Relaxed structures: Ge3SeTe2

In Ge3SeTe2, every Ge atom was replaced by Sn or Pb. Each began in the structure of Ge3SeTe2, and the atoms and the lattice relaxed within its symmetry.

Ge3SeTe2 (P-3m1), unstable to distortion according to a learned potential, relaxed in r2SCAN (VASP):
{"group": "P-3m1", "cell": {"a": 4.144, "c": 10.1}, "sites": [["Ge", "1b", 0, 0, 0.5], ["Ge", "2d", "1/3", "2/3", 0.1527], ["Se", "1a", 0, 0, 0], ["Te", "2d", "1/3", "2/3", 0.674]]}

Ge3SeTe2 (P-3m1), unstable to distortion according to a learned potential, relaxed in PBEsol (Quantum ESPRESSO):
{"group": "P-3m1", "cell": {"a": 4.099, "c": 9.994}, "sites": [["Ge", "1b", 0, 0, 0.5], ["Ge", "2d", "1/3", "2/3", 0.1516], ["Se", "1a", 0, 0, 0], ["Te", "2d", "1/3", "2/3", 0.6744]]}

Sn3SeTe2 (P-3m1), held on the lattice of Ge3SeTe2, relaxed in r2SCAN (VASP):
{"group": "P-3m1", "cell": {"a": 4.143, "c": 10.102}, "sites": [["Se", "1a", 0, 0, 0], ["Sn", "1b", 0, 0, 0.5], ["Sn", "2d", "1/3", "2/3", 0.1506], ["Te", "2d", "1/3", "2/3", 0.6753]]}

Sn3SeTe2 (P-3m1), held on the lattice of Ge3SeTe2, relaxed in PBEsol (Quantum ESPRESSO):
{"group": "P-3m1", "cell": {"a": 4.099, "c": 9.994}, "sites": [["Se", "1a", 0, 0, 0], ["Sn", "1b", 0, 0, 0.5], ["Sn", "2d", "1/3", "2/3", 0.1498], ["Te", "2d", "1/3", "2/3", 0.6757]]}
